Relaxed structures: ZnPbO3

In ZnPbO3, a fraction x of the Zn atoms was replaced by Hg. Every composition used one cell of 10 atoms with 2 of these sites, and the atoms and the lattice relaxed.

ZnPbO3 (R3c), relaxed in r2SCAN (our DFT code):
{"group": "R3c", "cell": {"a": 5.429, "c": 14.354}, "sites": [["O", "18b", 0.042, 0.3596, 0.274], ["Pb", "6a", 0, 0, 0.4991], ["Zn", "6a", 0, 0, 0.2171]]}

ZnPbO3 (R3c), relaxed in AM05 (Quantum ESPRESSO):
{"group": "R3c", "cell": {"a": 5.44, "c": 14.386}, "sites": [["O", "18b", 0.043, 0.3596, 0.274], ["Pb", "6a", 0, 0, 0.4991], ["Zn", "6a", 0, 0, 0.2169]]}

ZnPbO3 (R3c), relaxed in r2SCAN50 (our DFT code):
{"group": "R3c", "cell": {"a": 5.325, "c": 14.157}, "sites": [["O", "18b", 0.0354, 0.3631, 0.2729], ["Pb", "6a", 0, 0, 0.0013], ["Zn", "6a", 0, 0, 0.2181]]}

ZnPbO3 (R3c), relaxed in LDA (SIESTA):
{"group": "R3c", "cell": {"a": 5.422, "c": 14.043}, "sites": [["O", "18b", 0.0535, 0.3595, 0.2764], ["Pb", "6a", 0, 0, 0.4936], ["Zn", "6a", 0, 0, 0.2152]]}

ZnHgPb2O6 (R3), relaxed in PBEsol (our DFT code):
{"group": "R3", "cell": {"a": 5.61, "c": 14.592}, "sites": [["Hg", "3a", 0, 0, 0.7574], ["O", "9b", 0.0077, 0.6878, 0.9003], ["O", "9b", 0.0664, 0.3713, 0.0609], ["Pb", "3a", 0, 0, 0.504], ["Pb", "3a", 0, 0, 0.9918], ["Zn", "3a", 0, 0, 0.2871]]}

ZnHgPb2O6 (R3), relaxed in AM05 (Quantum ESPRESSO):
{"group": "R3", "cell": {"a": 5.617, "c": 14.668}, "sites": [["Hg", "3a", 0, 0, 0.2456], ["O", "9b", 0.0187, 0.6724, 0.7654], ["O", "9b", 0.0307, 0.297, 0.6053], ["Pb", "3a", 0, 0, 0.0093], ["Pb", "3a", 0, 0, 0.4964], ["Zn", "3a", 0, 0, 0.7125]]}

ZnHgPb2O6 (R3), relaxed in TM (VASP):
{"group": "R3", "cell": {"a": 5.655, "c": 14.552}, "sites": [["Hg", "3a", 0, 0, 0.2424], ["O", "9b", 0.0232, 0.6743, 0.767], ["O", "9b", 0.0308, 0.2946, 0.6058], ["Pb", "3a", 0, 0, 0.0068], ["Pb", "3a", 0, 0, 0.4949], ["Zn", "3a", 0, 0, 0.7133]]}

ZnHgPb2O6 (R3), relaxed in HSE06 (our DFT code):
{"group": "R3", "cell": {"a": 5.577, "c": 14.605}, "sites": [["Hg", "3a", 0, 0, 0.2484], ["O", "9b", 0.0039, 0.6838, 0.0973], ["O", "9b", 0.0305, 0.4002, 0.2708], ["Pb", "3a", 0, 0, 0.01], ["Pb", "3a", 0, 0, 0.4988], ["Zn", "3a", 0, 0, 0.7145]]}

ZnHgPb2O6 (R3), relaxed in r2SCAN50 (our DFT code):
{"group": "R3", "cell": {"a": 5.488, "c": 14.359}, "sites": [["Hg", "3a", 0, 0, 0.7506], ["O", "9b", 0.0196, 0.6755, 0.5699], ["O", "9b", 0.068, 0.3608, 0.0632], ["Pb", "3a", 0, 0, 0.5], ["Pb", "3a", 0, 0, 0.9897], ["Zn", "3a", 0, 0, 0.2844]]}

ZnHgPb2O6 (R3), relaxed in LDA (SIESTA):
{"group": "R3", "cell": {"a": 5.608, "c": 14.274}, "sites": [["Hg", "3a", 0, 0, 0.7668], ["O", "9b", 0.0162, 0.6493, 0.5631], ["O", "9b", 0.0666, 0.3816, 0.0583], ["Pb", "3a", 0, 0, 0.508], ["Pb", "3a", 0, 0, 0.9981], ["Zn", "3a", 0, 0, 0.287]]}

HgPbO3 (R3c), relaxed in PBEsol (our DFT code):
{"group": "R3c", "cell": {"a": 5.788, "c": 14.553}, "sites": [["Hg", "6a", 0, 0, 0.2402], ["O", "18b", 0.0193, 0.3856, 0.265], ["Pb", "6a", 0, 0, 0.003]]}

HgPbO3 (R3c), relaxed in AM05 (Quantum ESPRESSO):
{"group": "R3c", "cell": {"a": 5.798, "c": 14.631}, "sites": [["Hg", "6a", 0, 0, 0.243], ["O", "18b", 0.0158, 0.3846, 0.2637], ["Pb", "6a", 0, 0, 0.004]]}

HgPbO3 (R3c), relaxed in TM (VASP):
{"group": "R3c", "cell": {"a": 5.843, "c": 14.456}, "sites": [["Hg", "6a", 0, 0, 0.2438], ["O", "18b", 0.0173, 0.388, 0.2638], ["Pb", "6a", 0, 0, 0.0027]]}

HgPbO3 (R3c), relaxed in LDA (SIESTA):
{"group": "R3c", "cell": {"a": 5.793, "c": 14.256}, "sites": [["Hg", "6a", 0, 0, 0.232], ["O", "18b", 0.0228, 0.3008, 0.6028], ["Pb", "6a", 0, 0, 0.4976]]}
